Ba2SrZrTi2O9 (P-3m1)

Ba2SrZrTi2O9 was modelled from Ba3ZrTi2O9 (P3m1; itself made from BaTiO3 by substitution) by replacing 33.3% of the Ba by Sr in an ordered pattern.

Method
PBEsol: plane-wave DFT (VASP), gave the structure
mBJ: DFT with a model potential (VASP), at the PBEsol geometry
MACE-MPA-0+D3(BJ): machine-learned potential, relaxed for itself

Computing times, on virtual CPUs of a shared server
Method | k-points | One run
PBEsol (VASP) | 6×6×4 | 2.3 min on 2 CPUs
mBJ (VASP) | 6×6×4 | 20 min on 4 CPUs
MACE-MPA-0+D3(BJ) | n/a | under 1 s on 1 CPU
One run is the wall time to compute the 15-atom cell from scratch, at fixed geometry with those k-points, plus any analysis of its bands, orbitals and charges, which differs between methods.

Structure
The crystal is trigonal (P-3m1). Its primitive cell in extended XYZ format, in Å:
15
Lattice="5.6782 0 0 -2.8391 4.9175 0 0 0 6.967" pbc="T T T"
O 4.226 0.838 4.679
O 2.839 3.241 4.679
O 1.452 0.838 4.679
O 1.42 2.459 6.927
O 2.839 0 6.927
O -1.42 2.459 6.927
O -1.387 4.079 2.208
O 0 1.677 2.208
O 1.387 4.079 2.208
Ti 2.839 1.639 5.811
Ti 0 3.278 1.076
Zr 0 0 3.443
Sr 0 0 6.927
Ba 2.839 1.639 2.24
Ba 0 3.278 4.646

Properties
Band gap (eV): PBEsol gives 2.13, mBJ gives 3.10
Formation energy (eV/atom): PBEsol gives −3.310, MACE-MPA-0+D3(BJ) gives −3.374
Volume per atom (Å³): PBEsol gives 12.97, MACE-MPA-0+D3(BJ) gives 13.32
Bulk modulus (GPa): MACE-MPA-0+D3(BJ) gives 167

In PBEsol the gap is indirect; the valence edge is mainly O p; the conduction edge is mainly Ti d.

Stability
At 0 K, PBEsol finds no imaginary vibration at the zone centre, though MACE-MPA-0+D3(BJ) finds it unstable, with imaginary vibration at the zone centre (down to 72i cm⁻¹).